Relaxed structures: Ta2Mo2Se7Te

One point defect at a time was put into Ta2Mo2Se7Te: Se-on-Mo antisite (next to 5 Se and 1 Te); Se-on-Mo antisite (next to 6 Se). The perfect cell has 24 atoms. Its lattice was held, and the atoms relaxed.

Ta2Mo2Se7Te (Pm), relaxed in r2SCAN+rVV10:
{"group": "Pm", "cell": {"a": 5.914, "b": 3.412, "c": 13.126, "beta": 90.12}, "sites": [["Mo", "1a", 0.8361, 0, 0.7458], ["Mo", "1b", 0.676, 0.5, 0.2566], ["Se", "1a", 0.1642, 0, 0.8722], ["Se", "1a", 0.1644, 0, 0.6197], ["Se", "1a", 0.8268, 0, 0.3845], ["Se", "1a", 0.8301, 0, 0.1304], ["Se", "1b", 0.3388, 0.5, 0.3793], ["Se", "1b", 0.6697, 0.5, 0.6221], ["Se", "1b", 0.671, 0.5, 0.8698], ["Ta", "1a", 0.1559, 0, 0.2594], ["Ta", "1b", 0.3299, 0.5, 0.7461], ["Te", "1b", 0.3371, 0.5, 0.1142]]}

A neutral Se-on-Mo antisite (next to 5 Se and 1 Te) in Ta2Mo2Se7Te (Pm), 24-atom cell, relaxed in r2SCAN+rVV10:
24
Lattice="0 6.8249 0 5.9141 3.4124 0.0064 -0.0135 3.4124 -13.1258" pbc="T T T"
Se 0.968 5.127 -11.423
Se 3.966 6.825 -11.407
Se 0.968 8.522 -11.423
Se 3.964 10.237 -11.415
Ta 1.963 6.825 -9.767
Mo 4.936 8.53 -9.777
Ta 1.958 10.237 -9.785
Mo 4.936 11.945 -9.777
Se 3.958 10.237 -8.16
Se 0.969 5.114 -8.123
Se 3.967 6.825 -8.148
Se 0.969 8.535 -8.123
Se 4.887 4.949 -5.178
Se 4.887 8.701 -5.178
Se 1.97 3.412 -4.968
Se 1.928 6.825 -4.938
Se 4.677 6.825 -3.569
Ta 0.851 1.648 -3.408
Ta 0.851 5.177 -3.408
Mo 3.971 3.412 -3.348
Se 4.843 5.013 -1.66
Se 4.843 8.636 -1.66
Te 1.957 3.412 -1.521
Te 1.621 6.825 -1.27

A neutral Se-on-Mo antisite (next to 5 Se and 1 Te) in Ta2Mo2Se7Te (Pm), 24-atom cell, relaxed in rVV10:
24
Lattice="0 6.9 0 6.0011 3.45 0.0082 -0.0177 3.45 -13.2104" pbc="T T T"
Se 0.972 5.187 -11.514
Se 4.014 6.9 -11.507
Se 0.972 8.613 -11.514
Se 4.014 10.35 -11.518
Ta 1.988 10.35 -9.852
Ta 1.995 6.9 -9.827
Mo 4.994 8.623 -9.841
Mo 4.994 12.077 -9.841
Se 0.973 5.169 -8.158
Se 4.016 6.9 -8.172
Se 0.973 8.631 -8.158
Se 4.005 10.35 -8.191
Se 4.967 4.985 -5.244
Se 4.967 8.815 -5.244
Se 2.002 3.45 -5.019
Se 1.965 6.9 -4.984
Se 4.75 6.9 -3.592
Ta 0.86 1.665 -3.433
Mo 4.026 3.45 -3.36
Ta 0.86 5.235 -3.433
Se 4.92 5.064 -1.631
Se 4.92 8.736 -1.631
Te 1.984 3.45 -1.507
Te 1.673 6.9 -1.257

A neutral Se-on-Mo antisite (next to 6 Se) in Ta2Mo2Se7Te (Pm), 24-atom cell, relaxed in r2SCAN+rVV10:
24
Lattice="0 6.8249 0 5.9141 3.4124 0.0064 -0.0135 3.4124 -13.1258" pbc="T T T"
Se 3.987 6.993 -11.566
Se 3.987 10.069 -11.566
Se 1.007 5.119 -11.402
Se 1.066 8.531 -11.391
Se 4.206 5.119 -9.913
Ta 2.103 6.893 -9.779
Mo 4.941 8.531 -9.78
Ta 2.103 10.169 -9.779
Se 1.019 5.119 -8.16
Se 4.077 6.924 -8.099
Se 4.077 10.138 -8.099
Se 1.267 8.531 -7.997
Se 4.861 5.119 -5.061
Se 1.961 3.41 -4.971
Se 1.961 6.827 -4.971
Se 4.847 8.531 -5.009
Ta 0.864 1.706 -3.392
Mo 3.957 3.453 -3.36
Ta 0.903 5.119 -3.393
Mo 3.957 6.784 -3.36
Se 4.88 5.119 -1.68
Se 4.864 8.531 -1.727
Te 1.956 3.412 -1.489
Te 1.956 6.825 -1.489

A neutral Se-on-Mo antisite (next to 6 Se) in Ta2Mo2Se7Te (Pm), 24-atom cell, relaxed in rVV10:
24
Lattice="0 6.9 0 6.0011 3.45 0.0082 -0.0177 3.45 -13.2104" pbc="T T T"
Se 4.043 7.086 -11.678
Se 4.043 10.164 -11.678
Se 1.022 5.175 -11.494
Se 1.073 8.625 -11.471
Se 4.271 5.175 -9.992
Ta 2.142 6.963 -9.843
Mo 5.022 8.625 -9.832
Ta 2.142 10.287 -9.843
Se 1.039 5.175 -8.19
Se 4.135 7.007 -8.114
Se 4.135 10.243 -8.114
Se 1.278 8.625 -8.038
Se 4.927 5.175 -5.103
Se 4.921 8.625 -5.066
Se 1.985 3.451 -5.028
Se 1.985 6.898 -5.028
Ta 0.883 1.725 -3.42
Mo 4.005 3.475 -3.378
Ta 0.908 5.175 -3.412
Mo 4.005 6.875 -3.378
Se 4.947 5.175 -1.683
Se 4.936 8.625 -1.705
Te 1.979 3.447 -1.468
Te 1.979 6.903 -1.468
